Relaxed structures: ScSb

In ScSb, every Sc atom was replaced by Al, Y or In. Each began in the structure of ScSb, and the atoms and the lattice relaxed within its symmetry.

YSb (Fm-3m), held on the lattice of ScSb, relaxed in PBEsol (VASP):
{"group": "Fm-3m", "cell": {"a": 5.809}, "sites": [["Sb", "4b", 0, 0, 0.5], ["Y", "4a", 0, 0, 0]]}
